Relaxed structures: BaInBO3F2

One point defect at a time was put into BaInBO3F2: B vacancy; In vacancy; Ba vacancy. The perfect cell has 48 atoms. Its lattice was held, and the atoms relaxed.

A neutral B vacancy in BaInBO3F2 (P-62c), 48-atom cell, spin-polarized, relaxed in PBEsol:
{"group": "P-6", "cell": {"a": 8.67, "c": 9.677}, "sites": [["B", "1c", "1/3", "2/3", 0], ["B", "1e", "2/3", "1/3", 0], ["B", "3k", 0.0005, 0.3328, 0.5], ["Ba", "6l", 0.0001, 0.6609, 0.2528], ["F", "2g", 0, 0, 0.2849], ["F", "2h", "1/3", "2/3", 0.282], ["F", "2i", "2/3", "1/3", 0.2817], ["F", "6l", 0.3205, 0.0043, 0.2167], ["In", "1b", 0, 0, 0.5], ["In", "1d", "1/3", "2/3", 0.5], ["In", "1f", "2/3", "1/3", 0.5], ["In", "3j", 0.2918, 0.0098, 0], ["O", "3j", 0.0154, 0.8359, 0], ["O", "3j", 0.1501, 0.5672, 0], ["O", "3j", 0.4889, 0.2796, 0], ["O", "3k", 0.057, 0.5128, 0.5], ["O", "3k", 0.1239, 0.2777, 0.5], ["O", "3k", 0.3907, 0.1797, 0.5]]}

A neutral In vacancy in BaInBO3F2 (P-62c), 48-atom cell, spin-polarized, relaxed in PBEsol:
{"group": "P-6", "cell": {"a": 8.67, "c": 9.677}, "sites": [["B", "1b", 0, 0, 0.5], ["B", "1d", "1/3", "2/3", 0.5], ["B", "1f", "2/3", "1/3", 0.5], ["B", "3j", 0.0064, 0.6639, 0], ["Ba", "6l", 0.3659, 0.0304, 0.2514], ["F", "2g", 0, 0, 0.2115], ["F", "2h", "1/3", "2/3", 0.214], ["F", "2i", "2/3", "1/3", 0.2256], ["F", "6l", 0.0014, 0.6691, 0.2813], ["In", "1a", 0, 0, 0], ["In", "1c", "1/3", "2/3", 0], ["In", "3k", 0.0127, 0.6812, 0.5], ["O", "3j", 0.0541, 0.5376, 0], ["O", "3j", 0.1273, 0.8444, 0], ["O", "3j", 0.3581, 0.1978, 0], ["O", "3k", 0.0448, 0.1764, 0.5], ["O", "3k", 0.1532, 0.5446, 0.5], ["O", "3k", 0.4848, 0.2214, 0.5]]}

A neutral Ba vacancy in BaInBO3F2 (P-62c), 48-atom cell, spin-polarized, relaxed in PBEsol:
{"group": "P312", "cell": {"a": 8.67, "c": 9.677}, "sites": [["B", "6l", 0.3288, 0.0137, 0.246], ["Ba", "1a", 0, 0, 0], ["Ba", "1b", 0, 0, 0.5], ["Ba", "1c", "1/3", "2/3", 0], ["Ba", "1e", "2/3", "1/3", 0], ["Ba", "1f", "2/3", "1/3", 0.5], ["F", "6l", 0.0094, 0.3362, 0.9582], ["F", "6l", 0.3361, 0.0138, 0.53], ["In", "6l", 0.0286, 0.3553, 0.7394], ["O", "6l", 0.0498, 0.1986, 0.2532], ["O", "6l", 0.1152, 0.492, 0.2365], ["O", "6l", 0.4481, 0.1924, 0.2461]]}
